Relaxed structures: ZrSiO4

The outermost plane of O on both faces of a (001) film of ZrSiO4 was replaced by S or Se. The film has 18 atoms in its cell. They relaxed, at the in-plane lattice that an earlier step gave it.

A (001) film of ZrSiO4, about 8 Å thick, relaxed in PBEsol (VASP):
18
Lattice="4.7395 0 0 0 4.7395 0 0 0 19.8748" pbc="T T F"
O 1.425 1.21 6.475
O 3.314 3.53 6.475
Si 2.37 2.37 7.196
Zr 0 0 7.373
O 3.555 1.553 8.068
O 1.185 3.186 8.068
O 1.12 0.773 9.158
O 3.62 3.967 9.158
Si 2.37 0 9.937
Zr 0 2.37 9.937
O 3.143 1.25 10.717
O 1.597 3.49 10.717
O 0.816 1.185 11.807
O 3.923 3.555 11.807
Zr 2.37 2.37 12.502
Si 0 0 12.678
O 3.58 0.945 13.4
O 1.16 3.795 13.4

A (001) film of ZrSiO4, about 8 Å thick, with S for the outermost O, relaxed in PBEsol (VASP):
18
Lattice="4.7395 0 0 0 4.7395 0 0 0 19.9241" pbc="T T F"
S 1.286 1.167 5.772
S 3.453 3.573 5.772
Si 2.37 2.37 7.12
Zr 0 0 7.446
O 3.517 1.587 8.074
O 1.223 3.153 8.074
O 1.143 0.792 9.178
O 3.596 3.947 9.178
Si 2.37 0 9.962
Zr 0 2.37 9.962
O 3.162 1.227 10.746
O 1.577 3.513 10.746
O 0.783 1.147 11.85
O 3.957 3.593 11.85
Zr 2.37 2.37 12.478
Si 0 0 12.804
S 3.536 1.084 14.152
S 1.203 3.656 14.152

A (001) film of ZrSiO4, about 8 Å thick, with Se for the outermost O, relaxed in PBEsol (VASP):
18
Lattice="4.7395 0 0 0 4.7395 0 0 0 19.9241" pbc="T T F"
Se 1.223 1.148 5.586
Se 3.516 3.592 5.586
Si 2.37 2.37 7.104
Zr 0 0 7.463
O 3.514 1.599 8.068
O 1.225 3.14 8.068
O 1.15 0.797 9.176
O 3.589 3.943 9.176
Si 2.37 0 9.962
Zr 0 2.37 9.962
O 3.166 1.22 10.748
O 1.573 3.52 10.748
O 0.771 1.145 11.856
O 3.969 3.595 11.856
Zr 2.37 2.37 12.461
Si 0 0 12.82
Se 3.517 1.147 14.338
Se 1.222 3.593 14.338
